Ca2Zn3SSe4 (R3m)

This crystal was built from Mg2Zn3SSe4 (R3m; itself made from Zn5SSe4 by substitution) by replacing Mg by Ca.

r2SCAN: meta-GGA DFT (our DFT code), gave the structure
HSE06: hybrid DFT (our DFT code), at the r2SCAN geometry
PBEsol: plane-wave DFT (our DFT code), relaxed for itself

Computing times, on virtual CPUs of a shared AMD EPYC server
Method | k-points | One run
r2SCAN (our DFT code) | 7×7×7 | 2.3 min on 1 CPU
PBEsol (our DFT code) | 7×7×7 | 95 s on 1 CPU
OFR2 (VASP) | 7×7×7 | not given
r2SCAN+D3(BJ) (our DFT code) | 7×7×7 | 83 s on 1 CPU
HSE06 (our DFT code) | 4×4×4 | 96 s on 2 CPUs
M06-SX (VASP) | 4×4×4 | not given
One run is the wall time to compute the 10-atom cell from scratch, at fixed geometry with those k-points, plus any analysis of its bands, orbitals and charges, which differs between methods.

A machine-learned potential finds that this structure, once disturbed, distorts and gains at least 81 meV per atom. The formation energy's elemental references include the S8 molecule.

The crystal is trigonal, R3m (No. 160, hexagonal axes), with a = 4.135 Å, c = 53.306 Å. Its sites are Ca 3a (0, 0, 0.7951), 3a (0, 0, 0.2066); S 3a (0, 0, 0.0459); Zn 3a (0, 0, 0.0023), 3a (0, 0, 0.3913), 3a (0, 0, 0.6088); Se 3a (0, 0, 0.4370), 3a (0, 0, 0.8481), 3a (0, 0, 0.2603), 3a (0, 0, 0.6545). Ca has 4 Se at 2.73 to 2.86 Å.

Property | r2SCAN | HSE06 | PBEsol
Band gap (eV) | 1.95 | 2.47 | 1.40
Formation energy (eV/atom) | −1.240 | n/a | −1.031
Volume per atom (Å³) | 26.31 | n/a | 25.67
Harmonic-mean electron mass (m_e) | 0.194 | n/a | 0.161
Harmonic-mean hole mass (m_e) | 0.51 | n/a | 0.41
Long-wavelength refractive index | 2.27 | n/a | 2.43

In r2SCAN the gap is direct; the valence edge is mainly Se p.

At 0 K, r2SCAN finds it unstable, with imaginary vibration at the zone centre (down to 28i cm⁻¹).